Relaxed structures: HfVTi2O8

A uniaxial stress strained HfVTi2O8 along [100]. Positive strain is tensile. Indices refer to the conventional cell of the ordered crystal (Cmmm). The atoms and the rest of the lattice relaxed, so that the only stress is the imposed one.

HfVTi2O8 (Cmmm), -1.6% uniaxial strain along [100], spin-polarized, relaxed in PBEsol (VASP):
{"group": "Cmmm", "cell": {"a": 6.433, "b": 6.549, "c": 6.012}, "sites": [["Hf", "2d", 0, 0, 0.5], ["O", "4i", 0, 0.3006, 0], ["O", "4j", 0, 0.312, 0.5], ["O", "8o", 0.1987, 0, 0.2319], ["Ti", "4l", 0, 0.5, 0.244], ["V", "2a", 0, 0, 0]]}

HfVTi2O8 (Cmmm), -0.8% uniaxial strain along [100], spin-polarized, relaxed in PBEsol (VASP):
{"group": "Cmmm", "cell": {"a": 6.485, "b": 6.554, "c": 5.991}, "sites": [["Hf", "2d", 0, 0, 0.5], ["O", "4i", 0, 0.3009, 0], ["O", "4j", 0, 0.312, 0.5], ["O", "8o", 0.1988, 0, 0.2319], ["Ti", "4l", 0, 0.5, 0.244], ["V", "2a", 0, 0, 0]]}

HfVTi2O8 (Cmmm), +0.8% uniaxial strain along [100], spin-polarized, relaxed in PBEsol (VASP):
{"group": "Cmmm", "cell": {"a": 6.562, "b": 6.59, "c": 5.956}, "sites": [["Hf", "2d", 0, 0, 0.5], ["O", "4g", 0.1987, 0.5, 0], ["O", "4h", 0.1879, 0.5, 0.5], ["O", "8n", 0, 0.1988, 0.232], ["Ti", "4l", 0, 0.5, 0.2441], ["V", "2a", 0, 0, 0]]}

HfVTi2O8 (Cmmm), +1.6% uniaxial strain along [100], spin-polarized, relaxed in PBEsol (VASP):
{"group": "Cmmm", "cell": {"a": 6.565, "b": 6.642, "c": 5.939}, "sites": [["Hf", "2d", 0, 0, 0.5], ["O", "4g", 0.1985, 0.5, 0], ["O", "4h", 0.1879, 0.5, 0.5], ["O", "8n", 0, 0.1986, 0.2321], ["Ti", "4l", 0, 0.5, 0.2442], ["V", "2a", 0, 0, 0]]}

HfVTi2O8 (Cmmm), +1.6% uniaxial strain along [100], other dimensions held, spin-polarized, relaxed in PBEsol (VASP):
{"group": "Cmmm", "cell": {"a": 6.558, "b": 6.642, "c": 5.973}, "sites": [["Hf", "2d", 0, 0, 0.5], ["O", "4g", 0.1982, 0.5, 0], ["O", "4h", 0.1876, 0.5, 0.5], ["O", "8n", 0, 0.1983, 0.2322], ["Ti", "4l", 0, 0.5, 0.244], ["V", "2a", 0, 0, 0]]}
